Relaxed structures: Mo2S3Se

One point defect at a time was put into Mo2S3Se: Se-on-S antisite (site 2 of 3); Mo vacancy (next to 3 S and 3 Se); Mo vacancy (next to 6 S). The perfect cell has 36 atoms. Its lattice was held, and the atoms relaxed.

A neutral Se-on-S antisite (site 2 of 3) in Mo2S3Se (P-3m1), 36-atom cell, relaxed in PBE+D3(BJ) (GPAW):
{"group": "P31m", "cell": {"a": 5.506, "c": 24.471}, "sites": [["Mo", "1a", 0, 0, 0.3762], ["Mo", "1a", 0, 0, 0.8684], ["Mo", "2b", "1/3", "2/3", 0.376], ["Mo", "2b", "1/3", "2/3", 0.8683], ["Mo", "3c", 0, 0.6633, 0.6245], ["Mo", "3c", 0, 0.6667, 0.1319], ["S", "1a", 0, 0, 0.195], ["S", "1a", 0, 0, 0.687], ["S", "2b", "1/3", "2/3", 0.195], ["S", "2b", "1/3", "2/3", 0.5608], ["S", "2b", "1/3", "2/3", 0.6883], ["S", "3c", 0, 0.6659, 0.4396], ["S", "3c", 0, 0.6668, 0.8053], ["S", "3c", 0, 0.6669, 0.3125], ["Se", "1a", 0, 0, 0.0616], ["Se", "1a", 0, 0, 0.5545], ["Se", "2b", "1/3", "2/3", 0.0616], ["Se", "3c", 0, 0.6666, 0.9386]]}

A neutral Mo vacancy (next to 3 S and 3 Se) in Mo2S3Se (P-3m1), 36-atom cell, spin-polarized, relaxed in PBE+D3(BJ) (GPAW):
{"group": "P31m", "cell": {"a": 5.506, "c": 24.471}, "sites": [["Mo", "1a", 0, 0, 0.3779], ["Mo", "2b", "1/3", "2/3", 0.3779], ["Mo", "2b", "1/3", "2/3", 0.8607], ["Mo", "3c", 0, 0.6662, 0.6242], ["Mo", "3c", 0, 0.6666, 0.1334], ["S", "1a", 0, 0, 0.1963], ["S", "1a", 0, 0, 0.5606], ["S", "1a", 0, 0, 0.6875], ["S", "2b", "1/3", "2/3", 0.1964], ["S", "2b", "1/3", "2/3", 0.5605], ["S", "2b", "1/3", "2/3", 0.6879], ["S", "3c", 0, 0.6666, 0.8032], ["S", "3c", 0, 0.6667, 0.4414], ["S", "3c", 0, 0.6667, 0.3143], ["Se", "1a", 0, 0, 0.0628], ["Se", "2b", "1/3", "2/3", 0.063], ["Se", "3c", 0, 0.665, 0.935]]}

A neutral Mo vacancy (next to 6 S) in Mo2S3Se (P-3m1), 36-atom cell, spin-polarized, relaxed in PBE+D3(BJ) (GPAW):
{"group": "P31m", "cell": {"a": 5.506, "c": 24.471}, "sites": [["Mo", "1a", 0, 0, 0.8677], ["Mo", "2b", "1/3", "2/3", 0.3759], ["Mo", "2b", "1/3", "2/3", 0.8677], ["Mo", "3c", 0, 0.6664, 0.1339], ["Mo", "3c", 0, 0.6665, 0.6218], ["S", "1a", 0, 0, 0.1968], ["S", "1a", 0, 0, 0.5582], ["S", "1a", 0, 0, 0.6853], ["S", "2b", "1/3", "2/3", 0.1971], ["S", "2b", "1/3", "2/3", 0.5582], ["S", "2b", "1/3", "2/3", 0.6854], ["S", "3c", 0, 0.6485, 0.44], ["S", "3c", 0, 0.6556, 0.3134], ["S", "3c", 0, 0.6667, 0.8046], ["Se", "1a", 0, 0, 0.0636], ["Se", "2b", "1/3", "2/3", 0.0635], ["Se", "3c", 0, 0.6667, 0.9381]]}
